Relaxed structures: PdPtGe

One point defect at a time was put into PdPtGe: Pt vacancy (site 1 of 3); Pt vacancy (site 2 of 3). The perfect cell has 27 atoms. Its lattice was held, and the atoms relaxed.

PdPtGe (P1), relaxed in PBE (VASP):
27
Lattice="-3.3654 3.5365 5.842 -6.7806 -3.5365 -0.0286 3.4151 -3.5365 5.8707" pbc="T T T"
Pd -5.867 -3.536 1.565
Ge -3.414 -3.538 1.947
Pd -1.28 -1.768 2.298
Pt -4.632 -5.305 3.526
Pt -4.632 -1.768 3.526
Ge -6.748 -3.538 3.891
Ge 0.032 -3.538 3.92
Ge -6.748 -0.001 3.891
Pd -2.44 -3.537 4.251
Pd -2.44 0 4.251
Ge -3.386 -5.305 5.841
Pt -0.763 -5.303 5.821
Pt -7.543 -1.767 5.792
Ge -3.386 -1.769 5.841
Pt -0.763 -1.767 5.821
Ge -3.386 1.768 5.841
Pt -5.223 -3.536 5.855
Pt 1.557 -3.536 5.884
Pt -5.223 0.001 5.855
Pd -2.452 -3.536 7.435
Pd -2.452 0.001 7.435
Ge 0.001 -3.538 7.818
Ge 0.001 -0.002 7.818
Pd -4.646 -5.304 8.14
Pd -4.646 -1.768 8.14
Pt -1.217 -1.768 9.397
Pd -5.805 -3.537 10.093

A neutral Pt vacancy (site 1 of 3) in PdPtGe (P1), 27-atom cell, relaxed in PBE (VASP):
26
Lattice="-3.3654 3.5365 5.842 -6.7806 -3.5365 -0.0286 3.4151 -3.5365 5.8707" pbc="T T T"
Pd -5.894 -3.463 1.545
Pd -1.367 -1.803 2.294
Pt -4.481 -1.803 3.44
Pt -4.708 -5.273 3.538
Ge -6.752 -3.486 3.868
Ge -6.709 -0.061 3.879
Pd -2.394 -3.692 4.278
Pd -2.415 0.039 4.304
Pt -0.76 -1.853 5.805
Ge -3.326 -1.836 5.809
Pt -7.547 -1.632 5.792
Pt -5.158 -0.036 5.846
Ge -3.405 1.815 5.847
Ge -3.487 -5.303 5.853
Pt 1.497 -3.582 5.908
Pt -5.294 -3.489 5.859
Pd -2.428 -3.645 7.397
Pd -2.414 0.025 7.369
Ge -6.747 -0.105 7.785
Ge -0.006 -3.455 7.873
Ge -0.002 0.037 7.863
Pd -4.703 -5.261 8.156
Pd -4.518 -1.792 8.159
Pt -1.334 -1.77 9.448
Ge -3.315 0.037 9.712
Pd -5.806 -3.427 10.123

A neutral Pt vacancy (site 2 of 3) in PdPtGe (P1), 27-atom cell, relaxed in PBE (VASP):
26
Lattice="-3.3654 3.5365 5.842 -6.7806 -3.5365 -0.0286 3.4151 -3.5365 5.8707" pbc="T T T"
Pd -5.878 -3.647 1.531
Pd -1.401 -1.786 2.21
Pt -4.632 -5.195 3.553
Ge 0.016 -3.455 3.906
Ge 0.017 -0.143 3.926
Pd -2.509 -0.13 4.223
Pd -2.445 -3.505 4.278
Pt -7.505 -1.799 5.583
Ge -3.379 1.731 5.745
Pt 1.596 -3.51 5.812
Ge -3.429 -1.789 5.832
Pt -5.194 -0.045 5.805
Ge -3.344 -5.291 5.942
Pt -5.203 -3.558 5.909
Pt -0.769 -1.756 5.869
Pt -0.734 -5.313 6.043
Pd -2.447 0.053 7.435
Pd -2.465 -3.512 7.478
Ge -6.794 -3.458 7.795
Ge 0.036 -3.482 7.765
Ge -6.765 -0.064 7.759
Pd -4.64 -1.719 8.158
Pd -4.537 -5.359 8.278
Pt -1.203 -1.808 9.357
Ge -3.369 -3.414 9.792
Pd -5.842 -3.468 10.101
